Crystal record: HfTaCr4 (P63/mmc)

The starting structure is that of HfFe2 (P63/mmc), with Fe replaced by Cr, and the Hf on one of its sites replaced by Ta.

Method
VASP relaxed the atoms and the lattice in PBE, with PBE PAW potentials (Cr_pv, Hf_pv, Ta_pv), a 520 eV cutoff, Gaussian smearing of 0.1 eV and 6×6×2 k-points along the computed cell's own vectors. The spins are collinear and spin–orbit coupling is left out, so no moment has an orbital part. An atom's moment is the part within a sphere round it, so the atoms' moments needn't add up to the cell's.

Computing times, on virtual CPUs of a shared server
Method | k-points | Work | Runs | Total CPU time
PBE (VASP) | 6×6×2 | 1 cell of 24 atoms, relaxed | 2 | 1.8 h
A total includes any relaxation, mostly from another method's geometry, and further runs for band edges, spin states, other properties or references, whose cells and meshes can differ.

The PBE formation energy is against the pure elements, each relaxed by the same method, and has no fitted corrections. In a test on known compounds, such values lay typically 0.05 eV per atom from measured enthalpies, and over 0.18 in one case of ten. It doesn't show whether the crystal is stable against other compounds.

Structure
The crystal is hexagonal (P63/mmc). Its 24-atom cell in fractional coordinates:
a, b, c = 4.956, 4.956, 16.163 Å; α, β, γ = 90°, 90°, 120°
Cr 0.6667 0.3333 0.8758
Cr 0.3333 0.6667 0.1242
Cr 0.3333 0.6667 0.3758
Cr 0.6667 0.3333 0.6242
Cr 0.5 0 0
Cr 0 0.5 0
Cr 0.5 0.5 0
Cr 0.5 0 0.5
Cr 0 0.5 0.5
Cr 0.5 0.5 0.5
Cr 0.8351 0.6703 0.75
Cr 0.3297 0.1649 0.75
Cr 0.8351 0.1649 0.75
Cr 0.1649 0.3297 0.25
Cr 0.6703 0.8351 0.25
Cr 0.1649 0.8351 0.25
Hf 0 0 0.9048
Hf 0 0 0.0952
Hf 0 0 0.4048
Hf 0 0 0.5952
Ta 0.6667 0.3333 0.1573
Ta 0.3333 0.6667 0.8427
Ta 0.3333 0.6667 0.6573
Ta 0.6667 0.3333 0.3427

Spin moments in μB, in the same order of atoms:
PBE: 0.00 0.00 0.00 0.00 0.00 0.00 0.00 0.00 0.00 0.00 0.00 0.00 0.00 0.00 0.00 0.00 0.00 0.00 0.00 0.00 0.00 0.00 0.00 0.00

Results
Property | Method and value
Net spin moment of the 24-atom cell | PBE gives 0.00 μB
Formation energy | PBE gives −0.111 eV/atom
Volume | PBE gives 14.33 Å³ per atom

In PBE the state given has no atom with a moment of 0.1 μB or more, and no gap or one of under 0.1 eV. Its spins started with sizes of 3 μB on Cr. The crystal was relaxed from a start with parallel spins. No antiparallel start was tried, and one might keep its moments. The relaxation kept the symmetry of the atoms and their starting spins. Any distortions of under 0.02 Å were then averaged out.